Relaxed structures: BaPdO3

A uniaxial stress strained BaPdO3 along [11-20]. Positive strain is tensile. The atoms and the rest of the lattice relaxed, so that the only stress is the imposed one.

BaPdO3 (P63mc), relaxed in r2SCAN+D3(BJ)-ATM+SOC (our DFT code):
{"group": "P6_3mc", "cell": {"a": 5.695, "c": 5.309}, "sites": [["Ba", "2b", "1/3", "2/3", 0.0662], ["O", "6c", 0.1533, 0.3066, 0.4721], ["Pd", "2a", 0, 0, 0.2238]]}

BaPdO3 (P63mc), relaxed in BLYP (SIESTA):
{"group": "P6_3mc", "cell": {"a": 5.875, "c": 5.506}, "sites": [["Ba", "2b", "1/3", "2/3", 0.0796], ["O", "6c", 0.1516, 0.3032, 0.4684], ["Pd", "2a", 0, 0, 0.2214]]}

BaPdO3 (P63mc), -2.4% uniaxial strain along [11-20], relaxed in r2SCAN (our DFT code):
{"group": "Cmc2_1", "cell": {"a": 5.583, "b": 9.989, "c": 5.338}, "sites": [["Ba", "4a", 0, 0.3324, 0.4325], ["O", "4a", 0, 0.1511, 0.0284], ["O", "8b", 0.2326, 0.0761, 0.5282], ["Pd", "4a", 0, 0.0002, 0.2764]]}

BaPdO3 (P63mc), -2.4% uniaxial strain along [11-20], relaxed in PBEsol (our DFT code):
{"group": "Cmc2_1", "cell": {"a": 5.519, "b": 9.876, "c": 5.361}, "sites": [["Ba", "4a", 0, 0.3324, 0.4215], ["O", "4a", 0, 0.1515, 0.0311], ["O", "8b", 0.2332, 0.0762, 0.531], ["Pd", "4a", 0, 0.0003, 0.2791]]}

BaPdO3 (P63mc), -2.4% uniaxial strain along [11-20], relaxed in r2SCAN+D3(BJ)-ATM+SOC (our DFT code):
{"group": "Cmc2_1", "cell": {"a": 5.558, "b": 9.946, "c": 5.323}, "sites": [["Ba", "4a", 0, 0.3324, 0.436], ["O", "4a", 0, 0.1519, 0.0275], ["O", "8b", 0.2338, 0.0765, 0.5273], ["Pd", "4a", 0, 0.0002, 0.2756]]}

BaPdO3 (P63mc), -2.4% uniaxial strain along [11-20], relaxed in BLYP (SIESTA):
{"group": "Cmc2_1", "cell": {"a": 5.734, "b": 10.259, "c": 5.52}, "sites": [["Ba", "4a", 0, 0.3326, 0.4233], ["O", "4a", 0, 0.1503, 0.0308], ["O", "8b", 0.2313, 0.0755, 0.5309], ["Pd", "4a", 0, 0.0003, 0.2779]]}

BaPdO3 (P63mc), -1.2% uniaxial strain along [11-20], relaxed in r2SCAN (our DFT code):
{"group": "Cmc2_1", "cell": {"a": 5.651, "b": 9.947, "c": 5.331}, "sites": [["Ba", "4a", 0, 0.3329, 0.4315], ["O", "4a", 0, 0.1518, 0.0286], ["O", "8b", 0.2307, 0.0762, 0.5285], ["Pd", "4a", 0, 0.0001, 0.2767]]}

BaPdO3 (P63mc), -1.2% uniaxial strain along [11-20], relaxed in PBEsol (our DFT code):
{"group": "Cmc2_1", "cell": {"a": 5.587, "b": 9.834, "c": 5.354}, "sites": [["Ba", "4a", 0, 0.3329, 0.4204], ["O", "4a", 0, 0.1522, 0.0313], ["O", "8b", 0.2313, 0.0763, 0.5313], ["Pd", "4a", 0, 0.0001, 0.2794]]}

BaPdO3 (P63mc), -1.2% uniaxial strain along [11-20], relaxed in r2SCAN+D3(BJ)-ATM+SOC (our DFT code):
{"group": "Cmc2_1", "cell": {"a": 5.627, "b": 9.905, "c": 5.315}, "sites": [["Ba", "4a", 0, 0.3329, 0.4351], ["O", "4a", 0, 0.1526, 0.0277], ["O", "8b", 0.2319, 0.0766, 0.5276], ["Pd", "4a", 0, 0.0001, 0.2759]]}

BaPdO3 (P63mc), -1.2% uniaxial strain along [11-20], relaxed in BLYP (SIESTA):
{"group": "Cmc2_1", "cell": {"a": 5.805, "b": 10.215, "c": 5.513}, "sites": [["Ba", "4a", 0, 0.333, 0.4221], ["O", "4a", 0, 0.151, 0.0312], ["O", "8b", 0.2293, 0.0757, 0.5312], ["Pd", "4a", 0, 0.0002, 0.2781]]}

BaPdO3 (P63mc), +1.2% uniaxial strain along [11-20], relaxed in r2SCAN (our DFT code):
{"group": "Cmc2_1", "cell": {"a": 5.789, "b": 9.868, "c": 5.32}, "sites": [["Ba", "4a", 0, 0.3336, 0.9284], ["O", "4a", 0, 0.1531, 0.5293], ["O", "8b", 0.2267, 0.0763, 0.0293], ["Pd", "4a", 0, 0.0001, 0.2775]]}

BaPdO3 (P63mc), +1.2% uniaxial strain along [11-20], relaxed in PBEsol (our DFT code):
{"group": "Cmc2_1", "cell": {"a": 5.722, "b": 9.755, "c": 5.342}, "sites": [["Ba", "4a", 0, 0.3337, 0.9172], ["O", "4a", 0, 0.1535, 0.5321], ["O", "8b", 0.2273, 0.0766, 0.0321], ["Pd", "4a", 0, 0.0001, 0.2803]]}

BaPdO3 (P63mc), +1.2% uniaxial strain along [11-20], relaxed in r2SCAN+D3(BJ)-ATM+SOC (our DFT code):
{"group": "Cmc2_1", "cell": {"a": 5.763, "b": 9.824, "c": 5.304}, "sites": [["Ba", "4a", 0, 0.3337, 0.9322], ["O", "4a", 0, 0.1539, 0.5283], ["O", "8b", 0.2279, 0.0767, 0.0283], ["Pd", "4a", 0, 0.0001, 0.2766]]}

BaPdO3 (P63mc), +1.2% uniaxial strain along [11-20], relaxed in BLYP (SIESTA):
{"group": "Cmc2_1", "cell": {"a": 5.946, "b": 10.135, "c": 5.5}, "sites": [["Ba", "4a", 0, 0.3336, 0.9186], ["O", "4a", 0, 0.1522, 0.5321], ["O", "8b", 0.2254, 0.0759, 0.032], ["Pd", "4a", 0, 0.0002, 0.279]]}

BaPdO3 (P63mc), +2.4% uniaxial strain along [11-20], relaxed in r2SCAN (our DFT code):
{"group": "Cmc2_1", "cell": {"a": 5.857, "b": 9.829, "c": 5.316}, "sites": [["Ba", "4a", 0, 0.3339, 0.9265], ["O", "4a", 0, 0.1537, 0.5298], ["O", "8b", 0.2247, 0.0764, 0.0297], ["Pd", "4a", 0, 0.0003, 0.278]]}

BaPdO3 (P63mc), +2.4% uniaxial strain along [11-20], relaxed in PBEsol (our DFT code):
{"group": "Cmc2_1", "cell": {"a": 5.79, "b": 9.717, "c": 5.337}, "sites": [["Ba", "4a", 0, 0.334, 0.9154], ["O", "4a", 0, 0.1541, 0.5326], ["O", "8b", 0.2252, 0.0767, 0.0325], ["Pd", "4a", 0, 0.0003, 0.2808]]}

BaPdO3 (P63mc), +2.4% uniaxial strain along [11-20], relaxed in r2SCAN+D3(BJ)-ATM+SOC (our DFT code):
{"group": "Cmc2_1", "cell": {"a": 5.832, "b": 9.785, "c": 5.299}, "sites": [["Ba", "4a", 0, 0.334, 0.9303], ["O", "4a", 0, 0.1546, 0.5288], ["O", "8b", 0.2259, 0.0768, 0.0288], ["Pd", "4a", 0, 0.0002, 0.2771]]}

BaPdO3 (P63mc), +2.4% uniaxial strain along [11-20], relaxed in BLYP (SIESTA):
{"group": "Cmc2_1", "cell": {"a": 6.016, "b": 10.096, "c": 5.495}, "sites": [["Ba", "4a", 0, 0.3337, 0.9164], ["O", "4a", 0, 0.1528, 0.5327], ["O", "8b", 0.2234, 0.0761, 0.0325], ["Pd", "4a", 0, 0.0003, 0.2796]]}

BaPdO3 (P63mc), +2.4% uniaxial strain along [11-20], other dimensions held, relaxed in r2SCAN (our DFT code):
{"group": "Cmc2_1", "cell": {"a": 5.857, "b": 9.907, "c": 5.325}, "sites": [["Ba", "4a", 0, 0.3337, 0.9229], ["O", "4a", 0, 0.1526, 0.5307], ["O", "8b", 0.2245, 0.076, 0.0306], ["Pd", "4a", 0, 0.0002, 0.2788]]}

BaPdO3 (P63mc), +2.4% uniaxial strain along [11-20], other dimensions held, relaxed in PBEsol (our DFT code):
{"group": "Cmc2_1", "cell": {"a": 5.79, "b": 9.794, "c": 5.347}, "sites": [["Ba", "4a", 0, 0.3337, 0.9122], ["O", "4a", 0, 0.1529, 0.5334], ["O", "8b", 0.225, 0.0762, 0.0333], ["Pd", "4a", 0, 0.0002, 0.2815]]}

BaPdO3 (P63mc), +2.4% uniaxial strain along [11-20], other dimensions held, relaxed in r2SCAN+D3(BJ)-ATM+SOC (our DFT code):
{"group": "Cmc2_1", "cell": {"a": 5.832, "b": 9.864, "c": 5.309}, "sites": [["Ba", "4a", 0, 0.3338, 0.927], ["O", "4a", 0, 0.1534, 0.5297], ["O", "8b", 0.2257, 0.0764, 0.0296], ["Pd", "4a", 0, 0.0002, 0.2779]]}

BaPdO3 (P63mc), +2.4% uniaxial strain along [11-20], other dimensions held, relaxed in BLYP (SIESTA):
{"group": "Cmc2_1", "cell": {"a": 6.016, "b": 10.176, "c": 5.506}, "sites": [["Ba", "4a", 0, 0.3335, 0.9131], ["O", "4a", 0, 0.1516, 0.5336], ["O", "8b", 0.2232, 0.0756, 0.0334], ["Pd", "4a", 0, 0.0003, 0.2804]]}
